Relaxed structures: BaCoSi

One point defect at a time was put into BaCoSi: Si vacancy; Ba vacancy; Ba interstitial. The perfect cell has 24 atoms. Its lattice was held, and the atoms relaxed.

BaCoSi (P4/nmm), spin-polarized, relaxed in PBEsol:
{"group": "P4/nmm", "origin": 2, "cell": {"a": 3.894, "c": 9.812}, "sites": [["Ba", "2c", 0.25, 0.25, 0.2912], ["Co", "2a", 0.25, 0.75, 0], ["Si", "2c", 0.25, 0.25, 0.8867]]}

A neutral Si vacancy in BaCoSi (P4/nmm), 24-atom cell, spin-polarized, relaxed in PBEsol:
{"group": "I4mm", "cell": {"a": 7.789, "c": 19.623}, "sites": [["Ba", "2a", 0, 0, 0.1429], ["Ba", "2a", 0, 0, 0.6436], ["Ba", "4b", 0, 0.5, 0.1421], ["Ba", "8c", 0.2444, 0.2444, 0.3609], ["Co", "8d", 0, 0.2394, 0.4985], ["Co", "8d", 0, 0.2456, 0.9992], ["Si", "2a", 0, 0, 0.9394], ["Si", "4b", 0, 0.5, 0.4478], ["Si", "8c", 0.2492, 0.2492, 0.5542]]}

A neutral Si vacancy in BaCoSi (P4/nmm), 24-atom cell, spin-polarized, relaxed in r2SCAN (doubtful):
{"group": "I4mm", "cell": {"a": 7.86, "c": 20.159}, "sites": [["Ba", "2a", 0, 0, 0.1437], ["Ba", "2a", 0, 0, 0.6444], ["Ba", "4b", 0, 0.5, 0.146], ["Ba", "8c", 0.2478, 0.2478, 0.3582], ["Co", "8d", 0, 0.2345, 0.4981], ["Co", "8d", 0, 0.2471, 0.9993], ["Si", "2a", 0, 0, 0.9428], ["Si", "4b", 0, 0.5, 0.4477], ["Si", "8c", 0.2478, 0.2478, 0.0541]]}

A neutral Ba vacancy in BaCoSi (P4/nmm), 24-atom cell, spin-polarized, relaxed in PBEsol:
{"group": "I4mm", "cell": {"a": 7.789, "c": 19.623}, "sites": [["Ba", "2a", 0, 0, 0.6426], ["Ba", "4b", 0, 0.5, 0.1454], ["Ba", "8c", 0.2498, 0.2498, 0.3559], ["Co", "8d", 0, 0.2492, 0.9994], ["Co", "8d", 0, 0.2504, 0.5006], ["Si", "2a", 0, 0, 0.4433], ["Si", "2a", 0, 0, 0.9428], ["Si", "4b", 0, 0.5, 0.4433], ["Si", "8c", 0.2481, 0.2481, 0.0562]]}

A neutral Ba vacancy in BaCoSi (P4/nmm), 24-atom cell, spin-polarized, relaxed in r2SCAN (doubtful):
{"group": "I4mm", "cell": {"a": 7.86, "c": 20.159}, "sites": [["Ba", "2a", 0, 0, 0.641], ["Ba", "4b", 0, 0.5, 0.1437], ["Ba", "8c", 0.2494, 0.2494, 0.8574], ["Co", "8d", 0, 0.2494, 0.9996], ["Co", "8d", 0, 0.2502, 0.5003], ["Si", "2a", 0, 0, 0.4451], ["Si", "2a", 0, 0, 0.9456], ["Si", "4b", 0, 0.5, 0.4457], ["Si", "8c", 0.2486, 0.2486, 0.0537]]}

A neutral Ba interstitial in BaCoSi (P4/nmm), 24-atom cell, spin-polarized, relaxed in PBEsol:
{"group": "I4mm", "cell": {"a": 7.789, "c": 19.623}, "sites": [["Ba", "2a", 0, 0, 0.1465], ["Ba", "2a", 0, 0, 0.6259], ["Ba", "2a", 0, 0, 0.7817], ["Ba", "4b", 0, 0.5, 0.1484], ["Ba", "8c", 0.2317, 0.2317, 0.3594], ["Co", "8d", 0, 0.2491, 0.9988], ["Co", "8d", 0, 0.2545, 0.5018], ["Si", "2a", 0, 0, 0.4497], ["Si", "2a", 0, 0, 0.941], ["Si", "4b", 0, 0.5, 0.4427], ["Si", "8c", 0.2454, 0.2454, 0.0567]]}

A neutral Ba interstitial in BaCoSi (P4/nmm), 24-atom cell, spin-polarized, relaxed in r2SCAN (doubtful):
{"group": "I4mm", "cell": {"a": 7.86, "c": 20.159}, "sites": [["Ba", "2a", 0, 0, 0.1445], ["Ba", "2a", 0, 0, 0.6262], ["Ba", "2a", 0, 0, 0.7831], ["Ba", "4b", 0, 0.5, 0.1477], ["Ba", "8c", 0.2323, 0.2323, 0.3605], ["Co", "8d", 0, 0.2492, 0.9989], ["Co", "8d", 0, 0.2538, 0.5016], ["Si", "2a", 0, 0, 0.4513], ["Si", "2a", 0, 0, 0.943], ["Si", "4b", 0, 0.5, 0.4455], ["Si", "8c", 0.2457, 0.2457, 0.054]]}
